Relaxed structures: TiPtCuAl

One point defect at a time was put into TiPtCuAl: Al-on-Pt antisite; Ti-on-Pt antisite; H interstitial. The perfect cell has 32 atoms. Its lattice was held, and the atoms relaxed.

A neutral Al-on-Pt antisite in TiPtCuAl (F-43m), 32-atom cell, relaxed in r2SCAN:
{"group": "F-43m", "cell": {"a": 12.226}, "sites": [["Al", "4d", 0.25, 0.25, 0.75], ["Al", "16e", 0.1224, 0.1224, 0.8776], ["Al", "16e", 0.1259, 0.1259, 0.3741], ["Cu", "4a", 0, 0, 0], ["Cu", "4b", 0, 0, 0.5], ["Cu", "24g", 0.011, 0.25, 0.75], ["Pt", "4c", 0.25, 0.25, 0.25], ["Pt", "24f", 0, 0, 0.248], ["Ti", "16e", 0.1228, 0.1228, 0.6228], ["Ti", "16e", 0.1266, 0.1266, 0.1266]]}

A neutral Al-on-Pt antisite in TiPtCuAl (F-43m), 32-atom cell, relaxed in PBEsol:
{"group": "F-43m", "cell": {"a": 12.176}, "sites": [["Al", "4d", 0.25, 0.25, 0.75], ["Al", "16e", 0.1222, 0.1222, 0.8778], ["Al", "16e", 0.1259, 0.1259, 0.3741], ["Cu", "4a", 0, 0, 0], ["Cu", "4b", 0, 0, 0.5], ["Cu", "24g", 0.0102, 0.25, 0.75], ["Pt", "4c", 0.25, 0.25, 0.25], ["Pt", "24f", 0, 0, 0.2481], ["Ti", "16e", 0.1229, 0.1229, 0.6229], ["Ti", "16e", 0.1266, 0.1266, 0.1266]]}

A neutral Ti-on-Pt antisite in TiPtCuAl (F-43m), 32-atom cell, relaxed in r2SCAN:
{"group": "F-43m", "cell": {"a": 12.226}, "sites": [["Al", "16e", 0.1238, 0.1238, 0.8762], ["Al", "16e", 0.1256, 0.1256, 0.3744], ["Cu", "4a", 0, 0, 0], ["Cu", "4b", 0, 0, 0.5], ["Cu", "24g", 0.0095, 0.25, 0.75], ["Pt", "4c", 0.25, 0.25, 0.25], ["Pt", "24f", 0, 0, 0.2497], ["Ti", "4d", 0.25, 0.25, 0.75], ["Ti", "16e", 0.1239, 0.1239, 0.6239], ["Ti", "16e", 0.1257, 0.1257, 0.1257]]}

A neutral Ti-on-Pt antisite in TiPtCuAl (F-43m), 32-atom cell, relaxed in PBEsol:
{"group": "F-43m", "cell": {"a": 12.176}, "sites": [["Al", "16e", 0.1239, 0.1239, 0.8761], ["Al", "16e", 0.1255, 0.1255, 0.3745], ["Cu", "4a", 0, 0, 0], ["Cu", "4b", 0, 0, 0.5], ["Cu", "24g", 0.0085, 0.25, 0.75], ["Pt", "4c", 0.25, 0.25, 0.25], ["Pt", "24f", 0, 0, 0.2498], ["Ti", "4d", 0.25, 0.25, 0.75], ["Ti", "16e", 0.1244, 0.1244, 0.6244], ["Ti", "16e", 0.1256, 0.1256, 0.1256]]}

A neutral H interstitial in TiPtCuAl (F-43m), 32-atom cell, relaxed in r2SCAN:
33
Lattice="0 6.113 6.113 6.113 0 6.113 6.113 6.113 0" pbc="T T T"
Ti 0.022 0.001 0.021
Cu 1.55 1.563 1.538
Cu 4.573 4.584 1.539
Al 6.104 6.145 3.048
Ti 3.071 0.037 3.065
H 4.583 1.553 3.12
Al 3.023 3.112 3.057
Ti 6.1 3.065 3.065
Cu 7.642 4.609 4.51
Cu 1.529 4.609 4.556
Pt 4.568 4.601 4.572
Cu 4.585 7.665 4.588
Pt 7.648 7.68 4.572
Cu 4.585 1.551 4.835
Ti 3.034 3.102 6.134
Al 6.133 3.099 6.118
Ti 9.154 3.094 6.074
Al 3.036 6.115 6.098
Ti 6.127 6.121 6.074
Al 9.151 6.117 6.119
Al 6.135 9.214 6.098
Pt 4.585 7.665 7.482
Pt 7.641 4.608 7.635
Pt 10.698 7.665 7.626
Cu 4.597 4.63 7.652
Cu 7.618 7.652 7.651
Pt 7.641 10.721 7.69
Ti 6.106 3.072 9.162
Al 6.145 6.103 9.17
Ti 9.177 6.144 9.161
Al 9.177 9.184 9.161
Pt 7.635 7.648 10.685
Pt 10.713 10.727 10.685

A neutral H interstitial in TiPtCuAl (F-43m), 32-atom cell, relaxed in PBEsol:
33
Lattice="0 6.0881 6.0881 6.0881 0 6.0881 6.0881 6.0881 0" pbc="T T T"
Cu 1.543 1.56 1.53
Cu 4.557 4.568 1.531
Al 3.018 3.095 3.042
Al 6.077 6.124 3.037
Ti 3.063 0.044 3.053
H 4.565 1.546 3.117
Ti 6.067 3.047 3.055
Cu 1.524 4.588 4.519
Cu 7.613 4.586 4.472
Pt 4.549 4.584 4.554
Cu 4.564 7.629 4.586
Pt 7.618 7.651 4.555
Cu 4.564 1.54 4.827
Ti 9.115 3.086 6.049
Ti 6.108 6.092 6.049
Ti 3.019 3.093 6.11
Al 6.11 3.091 6.092
Ti 0.028 6.085 6.11
Al 3.016 6.085 6.075
Al 9.107 6.087 6.095
Al 6.114 9.182 6.072
Pt 4.568 7.632 7.442
Cu 4.578 4.614 7.619
Pt 7.609 4.587 7.613
Cu 7.585 7.627 7.619
Pt 10.655 7.632 7.588
Pt 7.61 10.675 7.669
Ti 6.076 3.057 9.125
Al 6.117 6.084 9.13
Ti 9.142 6.122 9.123
Al 9.147 9.142 9.124
Pt 7.604 7.618 10.643
Pt 10.67 10.686 10.643
